Relaxed structures: Bi2SbTe3

Biaxial strain was applied to Bi2SbTe3 in the (0001) plane. Positive strain is tensile. The atoms and the rest of the lattice relaxed, so that the only stress is the imposed one.

Bi2SbTe3 (P-3m1), -0.8% biaxial strain in the (0001) plane, relaxed in r2SCAN (VASP):
{"group": "P-3m1", "cell": {"a": 4.718, "c": 10.127}, "sites": [["Bi", "2d", "1/3", "2/3", 0.6726], ["Sb", "1a", 0, 0, 0], ["Te", "1b", 0, 0, 0.5], ["Te", "2d", "1/3", "2/3", 0.1606]]}

Bi2SbTe3 (P-3m1), -0.8% biaxial strain in the (0001) plane, relaxed in PBEsol (VASP):
{"group": "P-3m1", "cell": {"a": 4.711, "c": 9.744}, "sites": [["Bi", "2d", "1/3", "2/3", 0.6727], ["Sb", "1a", 0, 0, 0], ["Te", "1b", 0, 0, 0.5], ["Te", "2d", "1/3", "2/3", 0.1599]]}

Bi2SbTe3 (P-3m1), -1.6% biaxial strain in the (0001) plane, relaxed in r2SCAN (VASP):
{"group": "P-3m1", "cell": {"a": 4.68, "c": 10.36}, "sites": [["Bi", "2d", "1/3", "2/3", 0.6724], ["Sb", "1a", 0, 0, 0], ["Te", "1b", 0, 0, 0.5], ["Te", "2d", "1/3", "2/3", 0.1606]]}

Bi2SbTe3 (P-3m1), -1.6% biaxial strain in the (0001) plane, relaxed in PBEsol (VASP):
{"group": "P-3m1", "cell": {"a": 4.673, "c": 9.898}, "sites": [["Bi", "2d", "1/3", "2/3", 0.6725], ["Sb", "1a", 0, 0, 0], ["Te", "1b", 0, 0, 0.5], ["Te", "2d", "1/3", "2/3", 0.1598]]}

Bi2SbTe3 (P-3m1), -2.4% biaxial strain in the (0001) plane, relaxed in r2SCAN (VASP):
{"group": "P-3m1", "cell": {"a": 4.642, "c": 10.566}, "sites": [["Bi", "2d", "1/3", "2/3", 0.6724], ["Sb", "1a", 0, 0, 0], ["Te", "1b", 0, 0, 0.5], ["Te", "2d", "1/3", "2/3", 0.1605]]}

Bi2SbTe3 (P-3m1), -2.4% biaxial strain in the (0001) plane, relaxed in PBEsol (VASP):
{"group": "P-3m1", "cell": {"a": 4.635, "c": 10.149}, "sites": [["Bi", "2d", "1/3", "2/3", 0.6723], ["Sb", "1a", 0, 0, 0], ["Te", "1b", 0, 0, 0.5], ["Te", "2d", "1/3", "2/3", 0.1598]]}

Bi2SbTe3 (P-3m1), -2.4% biaxial strain in the (0001) plane, other dimensions held, relaxed in r2SCAN (VASP):
{"group": "P-3m1", "cell": {"a": 4.642, "c": 9.962}, "sites": [["Bi", "2d", "1/3", "2/3", 0.6725], ["Sb", "1a", 0, 0, 0], ["Te", "1b", 0, 0, 0.5], ["Te", "2d", "1/3", "2/3", 0.1602]]}

Bi2SbTe3 (P-3m1), -2.4% biaxial strain in the (0001) plane, other dimensions held, relaxed in PBEsol (VASP):
{"group": "P-3m1", "cell": {"a": 4.635, "c": 9.584}, "sites": [["Bi", "2d", "1/3", "2/3", 0.6725], ["Sb", "1a", 0, 0, 0], ["Te", "1b", 0, 0, 0.5], ["Te", "2d", "1/3", "2/3", 0.1595]]}
